Computed properties of Cd2HgSTe2 (Imm2)

The starting structure is that of CdTe (F-43m), with 1/3 of the Cd replaced by Hg and 1/3 of the Te replaced by S in one ordered arrangement.

r2SCAN: meta-GGA DFT (VASP), gave the structure
PBE0@PBE: hybrid DFT (GPAW), at the r2SCAN geometry
PBEsol: plane-wave DFT (GPAW), relaxed for itself

Computing times, on virtual CPUs of a shared Intel Xeon server
Method | k-points | One run
r2SCAN (VASP) | 6×6×6 | not given
r2SCAN (GPAW) | 6×6×6 | 9 min on 8 CPUs
PBEsol (GPAW) | 6×6×6 | 6.8 min on 2 CPUs
SCAN (VASP) | 6×6×6 | not given
PBE0@PBE (GPAW) | 3×3×3 | 5.6 min on 2 CPUs
One run is the wall time to compute the 6-atom cell from scratch, at fixed geometry with those k-points, plus any analysis of its bands, orbitals and charges, which differs between methods.

Spin-orbit coupling is left out of the properties listed below, though the crystal holds Hg and Te. The formation energy's elemental references include the S8 molecule.

Property | r2SCAN | PBE0@PBE | PBEsol
Band gap (eV) | 0.47 | 1.46 | 0.09
Formation energy (eV/atom) | −0.450 | n/a | −0.335
Volume per atom (Å³) | 31.92 | n/a | 30.83
Bulk modulus (GPa) | n/a | n/a | 47
Harmonic-mean electron mass (m_e) | 0.055 | n/a | n/a

In r2SCAN the gap is direct; the valence edge is mainly Te p; the conduction edge is mainly Cd s, Hg s and Te s.

At 0 K, PBEsol finds no imaginary vibration at the zone centre, though the machine-learned potential PET-MAD-S 1.6+D3(BJ) finds almost no stiffness against one strain.

data_Cd2HgSTe2
_symmetry_space_group_name_H-M 'Imm2'
_symmetry_Int_Tables_number 44
_cell_length_a 4.51
_cell_length_b 4.511
_cell_length_c 18.83
_cell_angle_alpha 90
_cell_angle_beta 90
_cell_angle_gamma 90
loop_
_atom_site_label
_atom_site_fract_x
_atom_site_fract_y
_atom_site_fract_z
S1 0 0.5 0.2484
Cd1 0 0 0.0004
Cd2 0 0 0.68
Te1 0.5 0 0.4104
Te2 0.5 0 0.0899
Hg1 0 0 0.321